Relaxed structures: HfAuAg

One point defect at a time was put into HfAuAg: Ag vacancy; Hf vacancy. The perfect cell has 27 atoms. Its lattice was held, and the atoms relaxed.

HfAuAg (I4mm), relaxed in BEEF-vdW (VASP):
{"group": "I4mm", "cell": {"a": 3.569, "c": 8.959}, "sites": [["Ag", "2a", 0, 0, 0.3281], ["Au", "2a", 0, 0, 0.6645], ["Hf", "2a", 0, 0, 0]]}

HfAuAg (I4mm), relaxed in r2SCAN+rVV10 (our DFT code):
{"group": "I4mm", "cell": {"a": 3.518, "c": 8.762}, "sites": [["Ag", "2a", 0, 0, 0.3271], ["Au", "2a", 0, 0, 0.6657], ["Hf", "2a", 0, 0, 0.9998]]}

A neutral Ag vacancy in HfAuAg (I4mm), 27-atom cell, relaxed in r2SCAN (our DFT code):
{"group": "I4mm", "cell": {"a": 10.607, "c": 8.797}, "sites": [["Ag", "8c", 0.1643, 0.1643, 0.4954], ["Ag", "8d", 0, 0.3319, 0.9937], ["Au", "2a", 0, 0, 0.3263], ["Au", "8c", 0.1672, 0.1672, 0.8325], ["Au", "8d", 0, 0.3329, 0.331], ["Hf", "2a", 0, 0, 0.6839], ["Hf", "8c", 0.1621, 0.1621, 0.1621], ["Hf", "8d", 0, 0.3324, 0.6677]]}

A neutral Ag vacancy in HfAuAg (I4mm), 27-atom cell, relaxed in PBEsol (our DFT code):
{"group": "I4mm", "cell": {"a": 10.531, "c": 8.726}, "sites": [["Ag", "8c", 0.165, 0.165, 0.4955], ["Ag", "8d", 0, 0.3322, 0.9935], ["Au", "2a", 0, 0, 0.3297], ["Au", "8c", 0.1673, 0.1673, 0.8324], ["Au", "8d", 0, 0.3327, 0.3312], ["Hf", "2a", 0, 0, 0.6825], ["Hf", "8c", 0.1617, 0.1617, 0.1621], ["Hf", "8d", 0, 0.3325, 0.6672]]}

A neutral Ag vacancy in HfAuAg (I4mm), 27-atom cell, relaxed in BEEF-vdW (VASP):
{"group": "I4mm", "cell": {"a": 10.708, "c": 8.959}, "sites": [["Ag", "8c", 0.1655, 0.1655, 0.4957], ["Ag", "8d", 0, 0.3334, 0.995], ["Au", "2a", 0, 0, 0.325], ["Au", "8c", 0.1647, 0.1647, 0.8332], ["Au", "8d", 0, 0.3327, 0.33], ["Hf", "2a", 0, 0, 0.6781], ["Hf", "8c", 0.162, 0.162, 0.162], ["Hf", "8d", 0, 0.3319, 0.6683]]}

A neutral Ag vacancy in HfAuAg (I4mm), 27-atom cell, relaxed in r2SCAN+rVV10 (our DFT code):
{"group": "I4mm", "cell": {"a": 10.554, "c": 8.762}, "sites": [["Ag", "8c", 0.1647, 0.1647, 0.4953], ["Ag", "8d", 0, 0.332, 0.9936], ["Au", "2a", 0, 0, 0.3279], ["Au", "8c", 0.167, 0.167, 0.8325], ["Au", "8d", 0, 0.333, 0.3313], ["Hf", "2a", 0, 0, 0.6831], ["Hf", "8c", 0.1619, 0.1619, 0.162], ["Hf", "8d", 0, 0.3324, 0.6675]]}

A neutral Hf vacancy in HfAuAg (I4mm), 27-atom cell, relaxed in r2SCAN (our DFT code):
{"group": "I4mm", "cell": {"a": 10.607, "c": 8.797}, "sites": [["Ag", "2a", 0, 0, 0.3031], ["Ag", "8c", 0.1536, 0.1536, 0.8357], ["Ag", "8d", 0, 0.3337, 0.3304], ["Au", "2a", 0, 0, 0.6406], ["Au", "8c", 0.1738, 0.1738, 0.1638], ["Au", "8d", 0, 0.3296, 0.6655], ["Hf", "8c", 0.1677, 0.1677, 0.4972], ["Hf", "8d", 0, 0.3288, 0.0049]]}

A neutral Hf vacancy in HfAuAg (I4mm), 27-atom cell, relaxed in PBEsol (our DFT code):
{"group": "I4mm", "cell": {"a": 10.531, "c": 8.726}, "sites": [["Ag", "2a", 0, 0, 0.3064], ["Ag", "8c", 0.1551, 0.1551, 0.835], ["Ag", "8d", 0, 0.3337, 0.3301], ["Au", "2a", 0, 0, 0.6438], ["Au", "8c", 0.1729, 0.1729, 0.1639], ["Au", "8d", 0, 0.33, 0.6657], ["Hf", "8c", 0.1676, 0.1676, 0.4972], ["Hf", "8d", 0, 0.3289, 0.0039]]}

A neutral Hf vacancy in HfAuAg (I4mm), 27-atom cell, relaxed in BEEF-vdW (VASP):
{"group": "I4mm", "cell": {"a": 10.708, "c": 8.959}, "sites": [["Ag", "2a", 0, 0, 0.308], ["Ag", "8c", 0.1544, 0.1544, 0.8366], ["Ag", "8d", 0, 0.3337, 0.3307], ["Au", "2a", 0, 0, 0.6409], ["Au", "8c", 0.173, 0.173, 0.1625], ["Au", "8d", 0, 0.3298, 0.6649], ["Hf", "8c", 0.168, 0.168, 0.497], ["Hf", "8d", 0, 0.3304, 0.0045]]}

A neutral Hf vacancy in HfAuAg (I4mm), 27-atom cell, relaxed in r2SCAN+rVV10 (our DFT code):
{"group": "I4mm", "cell": {"a": 10.554, "c": 8.762}, "sites": [["Ag", "2a", 0, 0, 0.3031], ["Ag", "8c", 0.1534, 0.1534, 0.8357], ["Ag", "8d", 0, 0.3338, 0.3303], ["Au", "2a", 0, 0, 0.6411], ["Au", "8c", 0.1736, 0.1736, 0.164], ["Au", "8d", 0, 0.3297, 0.6657], ["Hf", "8c", 0.1677, 0.1677, 0.497], ["Hf", "8d", 0, 0.3288, 0.0046]]}
